Orthorhombic VMoCo2Si2 from first principles

The starting structure is that of VCoSi (Pnma), with 1/2 of the V replaced by Mo in one ordered arrangement.

PBEsol: plane-wave DFT (VASP), gave the structure
PET-OMat-S: machine-learned potential, relaxed for itself

Computing times, on virtual CPUs of a shared server
Method | k-points | One run
PBEsol (VASP) | 8×5×4 | 4.6 min on 2 CPUs
PET-OMat-S | n/a | under 1 s on 1 CPU
One run is the wall time to compute the 12-atom cell from scratch, at fixed geometry with those k-points, plus any analysis of its bands, orbitals and charges, which differs between methods.

The density of states is a broadened average over interpolated bands, and can be 20% or more from the value at the Fermi level itself. The properties listed below are for a state with no moment on Co.

Property | Method and value
Formation energy (eV/atom) | PBEsol gives −0.616, PET-OMat-S gives −0.548
Volume per atom (Å³) | PBEsol gives 11.98, PET-OMat-S gives 12.35
Bulk modulus (GPa) | PET-OMat-S gives 219
Density of states within 0.4 eV of E_F (states/eV per atom) | PBEsol gives 0.74

It has no band gap in PBEsol, and the states at the Fermi level are mainly Co d, V d and Mo d.

At 0 K, PET-OMat-S finds no imaginary vibration in a supercell of 24 atoms.

data_VMoCo2Si2
_symmetry_space_group_name_H-M 'Pmn21'
_symmetry_Int_Tables_number 31
_cell_length_a 3.528
_cell_length_b 5.975
_cell_length_c 6.821
_cell_angle_alpha 90
_cell_angle_beta 90
_cell_angle_gamma 90
loop_
_atom_site_label
_atom_site_fract_x
_atom_site_fract_y
_atom_site_fract_z
Si1 0 0.0187 0.8745
Si2 0 0.5259 0.6259
V1 0 0.2774 0.327
Co1 0 0.8939 0.56
Co2 0 0.3948 0.9407
Mo1 0 0.7741 0.1718